Relaxed structures: BaPb2V6O18

Shear strain was applied to BaPb2V6O18 between [001] and [010]. The strain is the decrease of the right angle between them, in hundredths of a radian. Indices refer to the conventional cell of the ordered crystal (C2). Only the atoms relaxed in the strained cells.

BaPb2V6O18 (C2), relaxed in HISS:
{"group": "C2", "cell": {"a": 8.293, "b": 12.581, "c": 7.82, "beta": 90.37}, "sites": [["Ba", "2b", 0, 0.1648, 0.5], ["O", "4c", 0.0032, 0.4918, 0.7731], ["O", "4c", 0.0852, 0.2383, 0.8198], ["O", "4c", 0.0991, 0.7589, 0.2065], ["O", "4c", 0.1608, 0.6529, 0.5897], ["O", "4c", 0.1659, 0.0001, 0.2844], ["O", "4c", 0.1728, 0.0165, 0.7146], ["O", "4c", 0.1866, 0.3445, 0.4009], ["O", "4c", 0.2279, 0.6366, 0.943], ["O", "4c", 0.2457, 0.8713, 0.9487], ["Pb", "2a", 0, 0.0081, 0], ["Pb", "2b", 0, 0.8004, 0.5], ["V", "4c", 0.1745, 0.5707, 0.7503], ["V", "4c", 0.1863, 0.4299, 0.2478], ["V", "4c", 0.2487, 0.7519, 0.0758]]}

BaPb2V6O18 (C2), +1.5% shear strain between [001] and [010], relaxed in HSE06:
27
Lattice="0.0213 6.3532 -4.166 -0.0735 -6.3535 -4.1661 -7.8512 -0.0592 -0.0117" pbc="T T T"
O -2.248 0.003 -6.967
O -5.663 0.138 -6.912
V -0.654 -3.144 -6.261
O -7.5 -1.7 -6.283
V -7.282 3.133 -6.238
O -0.465 1.734 -6.043
O -4.75 -2.03 -5.718
V -5.959 -0.948 -5.724
V -1.973 0.89 -5.624
O -3.241 1.932 -5.525
O -6.243 3.235 -4.989
O -1.484 -3.318 -4.881
Pb -7.911 -6.325 -4.198
Ba -3.979 -4.281 -4.171
O -6.098 -0.145 -4.154
O -1.812 -0.117 -4.201
Pb -3.936 3.775 -4.169
O -6.483 -3.391 -3.458
O -1.611 3.302 -3.351
O -4.636 1.891 -2.83
V -5.901 0.849 -2.725
O -3.184 -1.971 -2.606
V -1.971 -0.895 -2.618
O -7.408 1.682 -2.279
O -0.431 -1.644 -2.047
O -5.624 -0.056 -1.393
O -2.247 0.215 -1.449

BaPb2V6O18 (C2), +1.5% shear strain between [001] and [010], relaxed in PBEsol:
27
Lattice="0.0274 6.2681 -4.1292 -0.0667 -6.2684 -4.1292 -7.7856 -0.0584 0.0001" pbc="T T T"
O -2.273 -0.057 -6.954
O -5.592 0.219 -6.84
O -7.44 -1.649 -6.272
V -0.649 -3.103 -6.202
V -7.202 3.086 -6.18
O -0.454 1.676 -6.051
O -4.66 -2.01 -5.709
V -5.893 -0.923 -5.684
V -1.975 0.849 -5.603
O -3.247 1.902 -5.494
O -6.149 3.129 -4.919
O -1.482 -3.228 -4.796
O -1.795 -0.154 -4.174
Pb -7.842 -6.172 -4.143
Ba -3.942 -4.208 -4.126
O -6.034 -0.184 -4.087
Pb -3.897 3.787 -4.13
O -6.414 -3.298 -3.469
O -1.62 3.201 -3.348
O -4.55 1.864 -2.773
V -5.82 0.813 -2.657
V -1.956 -0.878 -2.57
O -3.194 -1.958 -2.532
O -7.341 1.632 -2.192
O -0.411 -1.599 -1.972
O -2.237 0.282 -1.427
O -5.526 -0.107 -1.312

BaPb2V6O18 (C2), +1.5% shear strain between [001] and [010], relaxed in r2SCAN:
27
Lattice="0.0266 6.2772 -4.1569 -0.0678 -6.2775 -4.1569 -7.8171 -0.0585 -0.0015" pbc="T T T"
O -2.276 -0.051 -6.976
O -5.62 0.212 -6.874
O -7.459 -1.66 -6.311
V -0.651 -3.106 -6.245
V -7.235 3.09 -6.225
O -0.463 1.685 -6.078
O -4.68 -2.001 -5.729
V -5.916 -0.924 -5.713
V -1.982 0.852 -5.627
O -3.255 1.899 -5.507
O -6.176 3.142 -4.971
O -1.472 -3.24 -4.836
Pb -7.875 -6.195 -4.173
Ba -3.961 -4.217 -4.152
O -1.78 -0.152 -4.199
Pb -3.911 3.789 -4.158
O -6.08 -0.182 -4.116
O -6.463 -3.312 -3.493
O -1.621 3.216 -3.361
O -4.576 1.864 -2.814
V -5.847 0.817 -2.688
O -3.207 -1.953 -2.571
V -1.967 -0.88 -2.596
O -7.367 1.641 -2.222
O -0.425 -1.611 -1.991
O -2.245 0.27 -1.447
O -5.556 -0.097 -1.343

BaPb2V6O18 (C2), +1.5% shear strain between [001] and [010], relaxed in HISS:
27
Lattice="0.0242 6.2889 -4.1464 -0.0702 -6.2892 -4.1465 -7.8195 -0.0586 -0.006" pbc="T T T"
O -2.246 0.001 -6.928
O -5.631 0.145 -6.87
O -7.466 -1.677 -6.261
V -0.653 -3.112 -6.227
V -7.241 3.1 -6.207
O -0.462 1.712 -6.025
O -4.732 -2.011 -5.69
V -5.928 -0.935 -5.696
V -1.967 0.878 -5.597
O -3.221 1.915 -5.488
O -6.205 3.189 -4.972
O -1.466 -3.282 -4.852
Pb -7.879 -6.246 -4.174
O -1.8 -0.123 -4.181
Ba -3.961 -4.243 -4.147
O -6.071 -0.147 -4.128
Pb -3.918 3.749 -4.147
O -6.463 -3.352 -3.443
O -1.61 3.256 -3.324
O -4.615 1.876 -2.82
V -5.867 0.84 -2.706
O -3.167 -1.955 -2.592
V -1.965 -0.888 -2.602
O -7.37 1.664 -2.251
O -0.43 -1.625 -2.023
O -5.588 -0.056 -1.386
O -2.242 0.216 -1.446

BaPb2V6O18 (C2), +3% shear strain between [001] and [010], relaxed in HSE06:
27
Lattice="0.0687 6.353 -4.1659 -0.1209 -6.3536 -4.1662 -7.8512 -0.1184 -0.0117" pbc="T T T"
O -2.231 0.005 -6.977
O -5.671 0.07 -6.921
V -0.683 -3.136 -6.253
O -7.516 -1.759 -6.271
V -7.26 3.065 -6.233
O -0.448 1.73 -6.028
O -4.768 -2.09 -5.71
V -5.974 -1.004 -5.723
V -1.958 0.881 -5.626
O -3.227 1.922 -5.53
O -6.216 3.173 -4.989
O -1.515 -3.316 -4.876
Pb -7.946 -6.38 -4.22
Ba -4.006 -4.312 -4.17
O -6.101 -0.189 -4.159
O -1.814 -0.134 -4.208
Pb -3.921 3.748 -4.166
O -6.514 -3.46 -3.457
O -1.589 3.307 -3.345
O -4.624 1.842 -2.836
V -5.887 0.8 -2.728
O -3.198 -1.97 -2.597
V -1.982 -0.9 -2.619
O -7.394 1.627 -2.27
O -0.444 -1.646 -2.043
O -2.248 0.222 -1.458
O -5.61 -0.113 -1.4

BaPb2V6O18 (C2), +3% shear strain between [001] and [010], relaxed in PBEsol:
27
Lattice="0.0744 6.268 -4.1292 -0.1137 -6.2686 -4.1292 -7.7856 -0.1168 0.0001" pbc="T T T"
O -2.259 -0.063 -6.957
O -5.596 0.159 -6.842
O -7.454 -1.703 -6.265
V -0.677 -3.091 -6.201
V -7.181 3.015 -6.182
O -0.439 1.668 -6.042
O -4.675 -2.064 -5.7
V -5.906 -0.976 -5.68
V -1.961 0.837 -5.603
O -3.233 1.89 -5.497
O -6.116 3.062 -4.931
O -1.519 -3.223 -4.801
Pb -7.877 -6.228 -4.155
O -1.798 -0.17 -4.175
Ba -3.973 -4.237 -4.121
O -6.035 -0.231 -4.085
Pb -3.88 3.76 -4.131
O -6.454 -3.368 -3.479
O -1.593 3.21 -3.354
O -4.538 1.817 -2.777
V -5.807 0.766 -2.656
V -1.966 -0.885 -2.567
O -3.206 -1.962 -2.52
O -7.328 1.581 -2.188
O -0.421 -1.604 -1.967
O -2.236 0.283 -1.43
O -5.514 -0.157 -1.312

BaPb2V6O18 (C2), +3% shear strain between [001] and [010], relaxed in r2SCAN:
27
Lattice="0.0738 6.2771 -4.1568 -0.115 -6.2777 -4.1569 -7.8171 -0.117 -0.0015" pbc="T T T"
O -2.262 -0.056 -6.98
O -5.626 0.154 -6.875
O -7.473 -1.714 -6.303
V -0.678 -3.095 -6.243
V -7.214 3.02 -6.225
O -0.447 1.678 -6.068
O -4.696 -2.054 -5.723
V -5.93 -0.975 -5.71
V -1.966 0.84 -5.626
O -3.239 1.888 -5.509
O -6.144 3.077 -4.98
O -1.508 -3.236 -4.84
Pb -7.912 -6.249 -4.188
O -1.78 -0.169 -4.201
Pb -3.894 3.761 -4.157
Ba -3.992 -4.246 -4.146
O -6.082 -0.229 -4.114
O -6.502 -3.378 -3.5
O -1.594 3.223 -3.365
O -4.564 1.817 -2.818
V -5.833 0.769 -2.688
O -3.219 -1.958 -2.562
V -1.978 -0.888 -2.595
O -7.353 1.589 -2.218
O -0.437 -1.615 -1.984
O -2.246 0.271 -1.453
O -5.543 -0.148 -1.344

BaPb2V6O18 (C2), +3% shear strain between [001] and [010], relaxed in HISS:
27
Lattice="0.0715 6.2887 -4.1464 -0.1174 -6.2893 -4.1465 -7.8195 -0.1172 -0.006" pbc="T T T"
O -2.229 0.001 -6.937
O -5.639 0.08 -6.879
O -7.482 -1.734 -6.25
V -0.681 -3.103 -6.22
V -7.22 3.032 -6.202
O -0.446 1.707 -6.011
O -4.749 -2.068 -5.684
V -5.943 -0.989 -5.695
V -1.951 0.868 -5.599
O -3.206 1.904 -5.491
O -6.177 3.126 -4.974
O -1.497 -3.28 -4.847
Pb -7.915 -6.299 -4.197
O -1.802 -0.141 -4.187
Ba -3.99 -4.272 -4.144
O -6.072 -0.19 -4.133
Pb -3.903 3.721 -4.144
O -6.496 -3.421 -3.443
O -1.587 3.261 -3.32
O -4.601 1.828 -2.824
V -5.852 0.792 -2.709
O -3.181 -1.958 -2.583
V -1.977 -0.894 -2.602
O -7.356 1.61 -2.242
O -0.442 -1.628 -2.018
O -2.243 0.222 -1.454
O -5.573 -0.113 -1.394

BaPb2V6O18 (C2), +4.5% shear strain between [001] and [010], relaxed in HSE06:
27
Lattice="0.1161 6.3529 -4.1658 -0.1683 -6.3538 -4.1662 -7.8512 -0.1776 -0.0117" pbc="T T T"
O -2.213 0.006 -6.985
O -5.681 0.001 -6.929
O -7.534 -1.818 -6.257
V -0.711 -3.128 -6.245
V -7.237 2.996 -6.229
O -0.432 1.727 -6.012
O -4.786 -2.149 -5.704
V -5.991 -1.061 -5.722
V -1.942 0.872 -5.628
O -3.212 1.913 -5.534
O -6.186 3.11 -4.992
O -1.545 -3.317 -4.869
Pb -7.98 -6.427 -4.242
Ba -4.034 -4.343 -4.169
O -6.102 -0.235 -4.163
O -1.817 -0.15 -4.215
Pb -3.905 3.722 -4.164
O -6.548 -3.532 -3.458
O -1.568 3.313 -3.339
O -4.611 1.792 -2.842
V -5.872 0.75 -2.731
O -3.21 -1.97 -2.586
V -1.992 -0.904 -2.619
O -7.38 1.572 -2.263
O -0.454 -1.649 -2.04
O -2.246 0.228 -1.467
O -5.596 -0.169 -1.407

BaPb2V6O18 (C2), +4.5% shear strain between [001] and [010], relaxed in PBEsol:
27
Lattice="0.1214 6.2678 -4.1292 -0.1607 -6.2687 -4.1292 -7.7856 -0.1752 0.0001" pbc="T T T"
O -2.245 -0.067 -6.961
O -5.602 0.099 -6.844
O -7.469 -1.758 -6.257
V -0.706 -3.08 -6.198
V -7.159 2.945 -6.182
O -0.423 1.661 -6.031
O -4.692 -2.12 -5.694
V -5.921 -1.028 -5.676
V -1.945 0.825 -5.602
O -3.217 1.879 -5.5
O -6.083 2.996 -4.942
O -1.554 -3.22 -4.803
Pb -7.914 -6.28 -4.167
O -1.799 -0.186 -4.177
Ba -4.003 -4.267 -4.117
O -6.037 -0.278 -4.083
Pb -3.863 3.734 -4.132
O -6.493 -3.437 -3.488
O -1.568 3.219 -3.357
O -4.527 1.77 -2.782
V -5.794 0.718 -2.656
V -1.975 -0.892 -2.564
O -3.217 -1.966 -2.508
O -7.315 1.53 -2.185
O -0.431 -1.608 -1.962
O -2.233 0.285 -1.435
O -5.502 -0.208 -1.313

BaPb2V6O18 (C2), +4.5% shear strain between [001] and [010], relaxed in r2SCAN:
27
Lattice="0.121 6.2769 -4.1568 -0.1622 -6.2778 -4.1569 -7.8171 -0.1755 -0.0015" pbc="T T T"
O -2.247 -0.061 -6.982
O -5.632 0.095 -6.876
O -7.489 -1.769 -6.295
V -0.706 -3.085 -6.241
V -7.192 2.95 -6.226
O -0.431 1.671 -6.058
O -4.713 -2.109 -5.718
V -5.945 -1.027 -5.707
V -1.95 0.828 -5.625
O -3.223 1.876 -5.512
O -6.11 3.012 -4.993
O -1.544 -3.234 -4.844
Pb -7.949 -6.3 -4.202
O -1.781 -0.184 -4.201
Pb -3.876 3.735 -4.157
Ba -4.024 -4.275 -4.14
O -6.083 -0.278 -4.112
O -6.543 -3.447 -3.51
O -1.568 3.231 -3.369
O -4.552 1.769 -2.822
V -5.819 0.721 -2.688
O -3.231 -1.962 -2.552
V -1.987 -0.895 -2.592
O -7.339 1.538 -2.215
O -0.447 -1.62 -1.979
O -2.245 0.271 -1.455
O -5.531 -0.198 -1.343

BaPb2V6O18 (C2), +4.5% shear strain between [001] and [010], relaxed in HISS:
27
Lattice="0.1187 6.2886 -4.1464 -0.1646 -6.2895 -4.1466 -7.8195 -0.1758 -0.006" pbc="T T T"
O -5.65 0.014 -6.887
O -2.212 0.003 -6.947
V -0.709 -3.095 -6.21
O -7.501 -1.79 -6.235
V -7.198 2.962 -6.198
O -0.429 1.703 -5.994
O -4.769 -2.125 -5.678
V -5.961 -1.043 -5.695
V -1.935 0.857 -5.601
O -3.191 1.894 -5.495
O -6.146 3.064 -4.977
O -1.527 -3.283 -4.839
Pb -7.953 -6.344 -4.222
O -1.804 -0.16 -4.194
Ba -4.019 -4.303 -4.142
O -6.073 -0.233 -4.138
Pb -3.887 3.695 -4.142
O -6.531 -3.492 -3.445
O -1.566 3.266 -3.311
O -4.587 1.78 -2.83
V -5.836 0.743 -2.712
O -3.193 -1.96 -2.574
V -1.986 -0.901 -2.604
O -7.34 1.557 -2.236
O -0.453 -1.632 -2.014
O -2.242 0.226 -1.464
O -5.558 -0.167 -1.4
